Relaxed structures: RbLiCl2

One point defect at a time was put into RbLiCl2: Rb vacancy; Li interstitial; Cl interstitial. The perfect cell has 32 atoms. Its lattice was held, and the atoms relaxed.

RbLiCl2 (P4/nmm), relaxed in PBEsol:
{"group": "P4/nmm", "origin": 2, "cell": {"a": 4.718, "c": 9.102}, "sites": [["Cl", "2a", 0.25, 0.75, 0], ["Cl", "2c", 0.25, 0.25, 0.6613], ["Li", "2c", 0.25, 0.25, 0.9159], ["Rb", "2c", 0.25, 0.25, 0.3053]]}

A neutral Rb vacancy in RbLiCl2 (P4/nmm), 32-atom cell, spin-polarized, relaxed in r2SCAN:
{"group": "I4mm", "cell": {"a": 9.533, "c": 18.319}, "sites": [["Cl", "2a", 0, 0, 0.3346], ["Cl", "2a", 0, 0, 0.8346], ["Cl", "4b", 0, 0.5, 0.3301], ["Cl", "8c", 0.2397, 0.2397, 0.6691], ["Cl", "8d", 0, 0.2501, 0.5], ["Cl", "8d", 0, 0.2533, 0.9974], ["Li", "2a", 0, 0, 0.4584], ["Li", "2a", 0, 0, 0.963], ["Li", "4b", 0, 0.5, 0.4555], ["Li", "8c", 0.2441, 0.2441, 0.0451], ["Rb", "2a", 0, 0, 0.6542], ["Rb", "4b", 0, 0.5, 0.1535], ["Rb", "8c", 0.2475, 0.2475, 0.3446]]}

A neutral Rb vacancy in RbLiCl2 (P4/nmm), 32-atom cell, spin-polarized, relaxed in PBEsol:
{"group": "I4mm", "cell": {"a": 9.436, "c": 18.203}, "sites": [["Cl", "2a", 0, 0, 0.3347], ["Cl", "2a", 0, 0, 0.8348], ["Cl", "4b", 0, 0.5, 0.3299], ["Cl", "8c", 0.2388, 0.2388, 0.6694], ["Cl", "8d", 0, 0.2503, 0.5], ["Cl", "8d", 0, 0.2534, 0.9973], ["Li", "2a", 0, 0, 0.4585], ["Li", "2a", 0, 0, 0.9627], ["Li", "4b", 0, 0.5, 0.4553], ["Li", "8c", 0.2447, 0.2447, 0.0454], ["Rb", "2a", 0, 0, 0.6555], ["Rb", "4b", 0, 0.5, 0.1546], ["Rb", "8c", 0.2472, 0.2472, 0.3433]]}

A neutral Li interstitial in RbLiCl2 (P4/nmm), 32-atom cell, relaxed in r2SCAN:
{"group": "I-4m2", "cell": {"a": 9.533, "c": 18.319}, "sites": [["Cl", "2a", 0, 0, 0], ["Cl", "2b", 0, 0, 0.5], ["Cl", "4f", 0, 0.5, 0.5005], ["Cl", "8g", 0.2496, 0.2496, 0.5], ["Cl", "8i", 0, 0.2577, 0.8319], ["Cl", "8i", 0, 0.2903, 0.3243], ["Li", "2c", 0, 0.5, 0.25], ["Li", "8i", 0, 0.2562, 0.4557], ["Li", "8i", 0, 0.2582, 0.9579], ["Rb", "8i", 0, 0.2222, 0.1442], ["Rb", "8i", 0, 0.2485, 0.6543]]}

A neutral Li interstitial in RbLiCl2 (P4/nmm), 32-atom cell, relaxed in PBEsol:
{"group": "I-4m2", "cell": {"a": 9.436, "c": 18.203}, "sites": [["Cl", "2a", 0, 0, 0], ["Cl", "2b", 0, 0, 0.5], ["Cl", "4f", 0, 0.5, 0.5002], ["Cl", "8g", 0.2497, 0.2497, 0.5], ["Cl", "8i", 0, 0.2572, 0.8314], ["Cl", "8i", 0, 0.2895, 0.324], ["Li", "2c", 0, 0.5, 0.25], ["Li", "8i", 0, 0.2554, 0.4555], ["Li", "8i", 0, 0.2575, 0.958], ["Rb", "8i", 0, 0.2224, 0.1445], ["Rb", "8i", 0, 0.2499, 0.6547]]}

A neutral Cl interstitial in RbLiCl2 (P4/nmm), 32-atom cell, spin-polarized, relaxed in r2SCAN (doubtful: the result may have an error that comes from the set-up or the analysis):
33
Lattice="0 9.5328 0 -9.5328 0 0 4.7664 4.7664 9.1597" pbc="T T T"
Cl -4.766 9.446 0.042
Li 0 2.231 0.658
Li -4.766 2.309 0.742
Li -4.766 7.05 0.743
Li 0 7.128 0.657
Rb -7.539 4.682 2.65
Rb -1.993 4.682 2.65
Rb -7.221 9.444 2.714
Rb -2.311 9.444 2.714
Cl 0 2.183 3.015
Cl 0 7.177 3.014
Cl -4.766 1.965 3.07
Cl -4.766 7.385 3.069
Cl -4.766 4.668 3.764
Cl -2.415 9.445 6.008
Cl 2.416 9.445 6.008
Cl -2.15 4.681 6.06
Cl 2.15 4.681 6.06
Rb -4.766 6.967 6.285
Rb 0 7.133 6.346
Rb 0 11.76 6.345
Rb -4.766 11.922 6.288
Li -2.3 4.68 8.347
Li 2.3 4.68 8.347
Li -2.378 9.445 8.321
Li 2.379 9.445 8.321
Cl -4.766 4.68 8.97
Cl -4.766 9.446 9.082
Cl 0 9.446 9.077
Cl -2.385 11.824 9.15
Cl 2.386 11.824 9.15
Cl -2.385 7.068 9.151
Cl 2.386 7.068 9.151

A neutral Cl interstitial in RbLiCl2 (P4/nmm), 32-atom cell, spin-polarized, relaxed in PBEsol (doubtful: the result may have an error that comes from the set-up or the analysis):
33
Lattice="0 9.4359 0 -9.4359 0 0 4.718 4.718 9.1016" pbc="T T T"
Cl -4.718 9.349 0.066
Li 0 2.209 0.654
Li -4.718 2.297 0.74
Li -4.718 6.966 0.739
Li 0 7.054 0.653
Rb -7.477 4.633 2.647
Rb -1.958 4.633 2.647
Rb -7.143 9.348 2.71
Rb -2.292 9.348 2.71
Cl 0 2.153 2.999
Cl 0 7.111 2.999
Cl -4.718 1.949 3.057
Cl -4.718 7.307 3.056
Cl -4.718 4.625 3.707
Cl -2.129 4.633 6.019
Cl 2.129 4.633 6.019
Cl -2.4 9.349 5.965
Cl 2.4 9.349 5.965
Rb -4.718 6.884 6.228
Rb -4.718 11.815 6.229
Rb 0 7.062 6.296
Rb 0 11.638 6.295
Li -2.278 4.632 8.299
Li 2.278 4.632 8.299
Li -2.359 9.349 8.268
Li 2.359 9.349 8.268
Cl -4.718 4.632 8.898
Cl -4.718 9.35 9.042
Cl 0 9.349 8.984
Cl -2.36 6.997 9.101
Cl 2.36 6.997 9.101
Cl -2.36 11.702 9.099
Cl 2.361 11.702 9.099
